Crystal record: Pt3AuCd4 (P4/mmm)

This crystal was derived from Pt3AuZn4 (P4/mmm) by replacing Zn by Cd.

How was it computed?
Structure relaxed by r2SCAN in the program VASP. Relaxed separately: PBEsol (VASP), the machine-learned potential PET-OMAD-S and BEEF-vdW (VASP).

Computing times, on virtual CPUs of a shared AMD EPYC server
Method | k-points | One run
r2SCAN (VASP) | 14×14×3 | not given
r2SCAN (GPAW) | 14×14×3 | 3.8 min on 8 CPUs
PBEsol (VASP) | 14×14×3 | not given
BEEF-vdW (VASP) | 14×14×3 | not given
PET-OMAD-S | n/a | under 1 s on 1 CPU
One run is the wall time to compute the 8-atom cell from scratch, at fixed geometry with those k-points, plus any analysis of its bands, orbitals and charges, which differs between methods.

BEEF-vdW is a GGA with nonlocal correlation for dispersion forces, fitted with surface chemistry in mind. The density of states is a broadened average over interpolated bands, and can be 20% or more from the value at the Fermi level itself.

Where are the atoms?
The crystal is tetragonal (P4/mmm). Its primitive cell in fractional coordinates:
a, b, c = 2.996, 2.996, 15.644 Å; α, β, γ = 90°, 90°, 90°
Cd 0.5 0.5 0.1223
Cd 0.5 0.5 0.8777
Cd 0.5 0.5 0.3664
Cd 0.5 0.5 0.6336
Pt 0 0 0
Pt 0 0 0.2455
Pt 0 0 0.7545
Au 0 0 0.5

What does the calculation predict?
Property | r2SCAN | PBEsol | PET-OMAD-S | BEEF-vdW
Formation energy (eV/atom) | −0.330 | −0.271 | −0.283 | −0.278
Volume per atom (Å³) | 17.56 | 17.10 | 17.04 | 18.55
Bulk modulus (GPa) | n/a | n/a | 143 | n/a
Density of states at E_F (states/eV per atom) | 0.26 | 0.29 | n/a | 0.27

It has no band gap in r2SCAN.

What is known of its stability?
At 0 K, PET-OMAD-S finds no imaginary vibration in a supercell of 32 atoms.